Relaxed structures: Ca2TiSiO6

A uniaxial stress strained Ca2TiSiO6 along [110]. Positive strain is tensile. The atoms and the rest of the lattice relaxed, so that the only stress is the imposed one.

Ca2TiSiO6 (P4/mmm), unstable to distortion according to a learned potential, relaxed in PBEsol (VASP):
{"group": "P4/mmm", "cell": {"a": 3.747, "c": 7.336}, "sites": [["Ca", "2h", 0.5, 0.5, 0.2375], ["O", "2e", 0, 0.5, 0.5], ["O", "2f", 0, 0.5, 0], ["O", "2g", 0, 0, 0.2341], ["Si", "1a", 0, 0, 0], ["Ti", "1b", 0, 0, 0.5]]}

Ca2TiSiO6 (P4/mmm), unstable to distortion according to a learned potential, relaxed in LAK (VASP):
{"group": "P4/mmm", "cell": {"a": 3.778, "c": 7.355}, "sites": [["Ca", "2h", 0.5, 0.5, 0.2359], ["O", "2e", 0, 0.5, 0.5], ["O", "2f", 0, 0.5, 0], ["O", "2g", 0, 0, 0.2319], ["Si", "1a", 0, 0, 0], ["Ti", "1b", 0, 0, 0.5]]}

Ca2TiSiO6 (P4/mmm), -0.5% uniaxial strain along [110], relaxed in PBEsol (VASP):
{"group": "Cmmm", "cell": {"a": 5.273, "b": 5.305, "c": 7.345}, "sites": [["Ca", "4l", 0, 0.5, 0.2375], ["O", "4e", 0.25, 0.25, 0], ["O", "4f", 0.25, 0.25, 0.5], ["O", "4k", 0, 0, 0.2341], ["Si", "2a", 0, 0, 0], ["Ti", "2d", 0, 0, 0.5]]}

Ca2TiSiO6 (P4/mmm), -0.5% uniaxial strain along [110], relaxed in LAK (VASP):
{"group": "Cmmm", "cell": {"a": 5.316, "b": 5.348, "c": 7.364}, "sites": [["Ca", "4l", 0, 0.5, 0.2358], ["O", "4e", 0.25, 0.25, 0], ["O", "4f", 0.25, 0.25, 0.5], ["O", "4k", 0, 0, 0.2319], ["Si", "2a", 0, 0, 0], ["Ti", "2d", 0, 0, 0.5]]}

Ca2TiSiO6 (P4/mmm), +0.5% uniaxial strain along [110], relaxed in PBEsol (VASP):
{"group": "Cmmm", "cell": {"a": 5.294, "b": 5.326, "c": 7.327}, "sites": [["Ca", "4k", 0, 0, 0.2375], ["O", "4e", 0.25, 0.25, 0], ["O", "4f", 0.25, 0.25, 0.5], ["O", "4l", 0, 0.5, 0.2341], ["Si", "2b", 0, 0.5, 0], ["Ti", "2c", 0, 0.5, 0.5]]}

Ca2TiSiO6 (P4/mmm), +0.5% uniaxial strain along [110], relaxed in LAK (VASP):
{"group": "Cmmm", "cell": {"a": 5.338, "b": 5.37, "c": 7.346}, "sites": [["Ca", "4k", 0, 0, 0.2359], ["O", "4e", 0.25, 0.25, 0], ["O", "4f", 0.25, 0.25, 0.5], ["O", "4l", 0, 0.5, 0.2319], ["Si", "2b", 0, 0.5, 0], ["Ti", "2c", 0, 0.5, 0.5]]}

Ca2TiSiO6 (P4/mmm), +1% uniaxial strain along [110], relaxed in PBEsol (VASP):
{"group": "Cmmm", "cell": {"a": 5.289, "b": 5.353, "c": 7.318}, "sites": [["Ca", "4k", 0, 0, 0.2376], ["O", "4e", 0.25, 0.25, 0], ["O", "4f", 0.25, 0.25, 0.5], ["O", "4l", 0, 0.5, 0.2341], ["Si", "2b", 0, 0.5, 0], ["Ti", "2c", 0, 0.5, 0.5]]}

Ca2TiSiO6 (P4/mmm), +1% uniaxial strain along [110], relaxed in LAK (VASP):
{"group": "Cmmm", "cell": {"a": 5.333, "b": 5.396, "c": 7.337}, "sites": [["Ca", "4k", 0, 0, 0.2358], ["O", "4e", 0.25, 0.25, 0], ["O", "4f", 0.25, 0.25, 0.5], ["O", "4l", 0, 0.5, 0.2319], ["Si", "2b", 0, 0.5, 0], ["Ti", "2c", 0, 0.5, 0.5]]}

Ca2TiSiO6 (P4/mmm), +1% uniaxial strain along [110], other dimensions held, relaxed in PBEsol (VASP):
{"group": "Cmmm", "cell": {"a": 5.3, "b": 5.353, "c": 7.337}, "sites": [["Ca", "4k", 0, 0, 0.2373], ["O", "4e", 0.25, 0.25, 0], ["O", "4f", 0.25, 0.25, 0.5], ["O", "4l", 0, 0.5, 0.234], ["Si", "2b", 0, 0.5, 0], ["Ti", "2c", 0, 0.5, 0.5]]}

Ca2TiSiO6 (P4/mmm), +1% uniaxial strain along [110], other dimensions held, relaxed in LAK (VASP):
{"group": "Cmmm", "cell": {"a": 5.343, "b": 5.396, "c": 7.354}, "sites": [["Ca", "4k", 0, 0, 0.2355], ["O", "4e", 0.25, 0.25, 0], ["O", "4f", 0.25, 0.25, 0.5], ["O", "4l", 0, 0.5, 0.2318], ["Si", "2b", 0, 0.5, 0], ["Ti", "2c", 0, 0.5, 0.5]]}
